Relaxed structures: Cr6AgSe8

In Cr6AgSe8, every Cr atom was replaced by Ti, V or W. Each began in the structure of Cr6AgSe8, and the atoms and the lattice relaxed within its symmetry.

Cr6AgSe8 (R-3), relaxed in LDA (VASP):
{"group": "R-3", "cell": {"a": 9.032, "c": 10.708}, "sites": [["Ag", "3a", 0, 0, 0], ["Cr", "18f", 0.0132, 0.1651, 0.4028], ["Se", "6c", 0, 0, 0.2299], ["Se", "18f", 0.0098, 0.3728, 0.2514]]}

Cr6AgSe8 (R-3), relaxed in rMS-RPBEl (VASP):
{"group": "R-3", "cell": {"a": 9.388, "c": 10.914}, "sites": [["Ag", "3a", 0, 0, 0], ["Cr", "18f", 0.0108, 0.1564, 0.4069], ["Se", "6c", 0, 0, 0.2315], ["Se", "18f", 0.0188, 0.3774, 0.2529]]}

Ti6AgSe8 (R-3), relaxed in PBEsol (our DFT code):
{"group": "R-3", "cell": {"a": 9.911, "c": 11.161}, "sites": [["Ag", "3a", 0, 0, 0], ["Se", "6c", 0, 0, 0.2285], ["Se", "18f", 0.0201, 0.3889, 0.2562], ["Ti", "18f", 0.0243, 0.1895, 0.3896]]}

Ti6AgSe8 (R-3), relaxed in HSE06 (our DFT code):
{"group": "R-3", "cell": {"a": 10.05, "c": 11.166}, "sites": [["Ag", "3a", 0, 0, 0], ["Se", "6c", 0, 0, 0.2367], ["Se", "18f", 0.0183, 0.3888, 0.2584], ["Ti", "18f", 0.0302, 0.1958, 0.3939]]}

V6AgSe8 (R-3), relaxed in PBEsol (our DFT code):
{"group": "R-3", "cell": {"a": 9.269, "c": 11.085}, "sites": [["Ag", "3a", 0, 0, 0], ["Se", "6c", 0, 0, 0.2249], ["Se", "18f", 0.0133, 0.3744, 0.2465], ["V", "18f", 0.0198, 0.176, 0.3917]]}

V6AgSe8 (R-3), relaxed in LDA (VASP):
{"group": "R-3", "cell": {"a": 9.188, "c": 11.008}, "sites": [["Ag", "3a", 0, 0, 0], ["Se", "6c", 0, 0, 0.2244], ["Se", "18f", 0.012, 0.3738, 0.2464], ["V", "18f", 0.02, 0.1765, 0.3917]]}

V6AgSe8 (R-3), relaxed in rMS-RPBEl (VASP):
{"group": "R-3", "cell": {"a": 9.471, "c": 11.212}, "sites": [["Ag", "3a", 0, 0, 0], ["Se", "6c", 0, 0, 0.2236], ["Se", "18f", 0.0191, 0.376, 0.2464], ["V", "18f", 0.0166, 0.1714, 0.3911]]}

V6AgSe8 (R-3), relaxed in HSE06 (our DFT code):
{"group": "R-3", "cell": {"a": 9.37, "c": 11.252}, "sites": [["Ag", "3a", 0, 0, 0], ["Se", "6c", 0, 0, 0.2233], ["Se", "18f", 0.019, 0.3741, 0.2448], ["V", "18f", 0.0163, 0.1662, 0.3897]]}

W6AgSe8 (R-3), held on the lattice of Cr6AgSe8, relaxed in r2SCAN (our DFT code):
{"group": "R-3", "cell": {"a": 9.343, "c": 10.91}, "sites": [["Ag", "3a", 0, 0, 0], ["Se", "6c", 0, 0, 0.219], ["Se", "18f", 0.0061, 0.6253, 0.7488], ["W", "18f", 0.0215, 0.1756, 0.3964]]}

W6AgSe8 (R-3), held on the lattice of Cr6AgSe8, relaxed in PBEsol (our DFT code):
{"group": "R-3", "cell": {"a": 9.116, "c": 10.787}, "sites": [["Ag", "3a", 0, 0, 0], ["Se", "6c", 0, 0, 0.2184], ["Se", "18f", 0.0133, 0.6262, 0.7502], ["W", "18f", 0.0245, 0.1808, 0.3948]]}

W6AgSe8 (R-3), held on the lattice of Cr6AgSe8, relaxed in HSE06 (our DFT code):
{"group": "R-3", "cell": {"a": 9.342, "c": 10.885}, "sites": [["Ag", "3a", 0, 0, 0], ["Se", "6c", 0, 0, 0.2189], ["Se", "18f", 0.0044, 0.624, 0.749], ["W", "18f", 0.022, 0.1757, 0.3958]]}
